Relaxed structures: LaPdMnGe2

One point defect at a time was put into LaPdMnGe2: Pd vacancy; Pd-on-La antisite. The perfect cell has 25 atoms. Its lattice was held, and the atoms relaxed.

LaPdMnGe2 (I-4m2), spin-polarized, relaxed in r2SCAN:
{"group": "I-4m2", "cell": {"a": 4.282, "c": 10.665}, "sites": [["Ge", "4e", 0, 0, 0.381], ["La", "2a", 0, 0, 0], ["Mn", "2c", 0, 0.5, 0.25], ["Pd", "2d", 0, 0.5, 0.75]]}

A neutral Pd vacancy in LaPdMnGe2 (I-4m2), 25-atom cell, spin-polarized, relaxed in r2SCAN:
{"group": "I-4", "cell": {"a": 9.574, "c": 10.665}, "sites": [["Ge", "4f", 0, 0.5, 0.6304], ["Ge", "8g", 0.096, 0.1934, 0.1293], ["Ge", "8g", 0.0989, 0.2015, 0.3689], ["La", "2c", 0, 0.5, 0.25], ["La", "8g", 0.0999, 0.1994, 0.7512], ["Mn", "2b", 0, 0, 0.5], ["Mn", "8g", 0.1005, 0.6991, 0.9989], ["Pd", "8g", 0.1042, 0.6992, 0.4991]]}

A neutral Pd vacancy in LaPdMnGe2 (I-4m2), 25-atom cell, spin-polarized, relaxed in PBEsol:
{"group": "I-4", "cell": {"a": 9.477, "c": 10.402}, "sites": [["Ge", "4f", 0, 0.5, 0.6269], ["Ge", "8g", 0.092, 0.1871, 0.117], ["Ge", "8g", 0.0976, 0.1999, 0.367], ["La", "2c", 0, 0.5, 0.25], ["La", "8g", 0.1004, 0.2001, 0.7529], ["Mn", "2b", 0, 0, 0.5], ["Mn", "8g", 0.1047, 0.695, 0.9997], ["Pd", "8g", 0.1039, 0.701, 0.4992]]}

A neutral Pd-on-La antisite in LaPdMnGe2 (I-4m2), 25-atom cell, spin-polarized, relaxed in r2SCAN:
25
Lattice="-6.4225 -2.1408 5.3323 2.1408 -6.4225 -5.3323 2.1408 -6.4225 5.3323" pbc="T T T"
Mn 0.09 -6.372 -2.734
Pd 2.112 -8.522 -2.573
La -0.053 -8.499 0.013
La -0.011 -4.26 0.019
Pd -0.029 -1.212 -0.025
Ge -2.186 -10.714 1.325
Ge 2.128 -10.611 1.322
Ge -2.176 -6.361 1.264
Ge -2.134 -2.127 1.281
Mn -2.254 -8.493 2.597
Pd -0.029 -10.606 2.688
Mn 2.132 -8.463 2.709
Pd -4.287 -6.316 2.711
Pd -0.027 -6.342 2.666
Mn -2.149 -4.248 2.682
Ge 0.048 -12.779 4.023
Ge -0.074 -8.48 4.035
Ge -4.287 -8.493 4.108
Ge -4.269 -4.197 4.083
Ge -0.029 -4.237 4.102
La -2.148 -10.672 5.346
La -2.134 -6.36 5.358
Ge -4.292 -8.519 6.6
Pd -2.139 -8.498 7.995
Mn -4.293 -6.452 8.089

A neutral Pd-on-La antisite in LaPdMnGe2 (I-4m2), 25-atom cell, spin-polarized, relaxed in PBEsol:
25
Lattice="-6.3574 -2.1191 5.2009 2.1191 -6.3574 -5.2009 2.1191 -6.3574 5.2009" pbc="T T T"
Mn 0.05 -6.323 -2.649
Pd 2.086 -8.421 -2.519
La -0.039 -8.425 0.019
La -0.022 -4.204 0.022
Pd -0.05 -1.1 -0.028
Ge -2.163 -10.592 1.338
Ge 2.138 -10.536 1.309
Ge -2.147 -6.307 1.274
Ge 2.104 -6.319 1.27
Ge -2.121 -2.103 1.29
Pd 0 -10.52 2.617
Mn -2.201 -8.408 2.557
Mn 2.118 -8.414 2.618
Pd -4.231 -6.256 2.645
Pd -0.019 -6.278 2.605
Mn -2.136 -4.208 2.623
Ge 0.026 -12.669 3.893
Ge -0.056 -8.397 3.902
Ge -4.254 -8.398 3.96
Ge -4.247 -4.158 3.968
Ge -0.016 -4.19 3.955
La -2.118 -10.553 5.199
La -2.115 -6.293 5.23
Pd -2.136 -8.429 7.805
Mn -4.253 -6.369 7.862
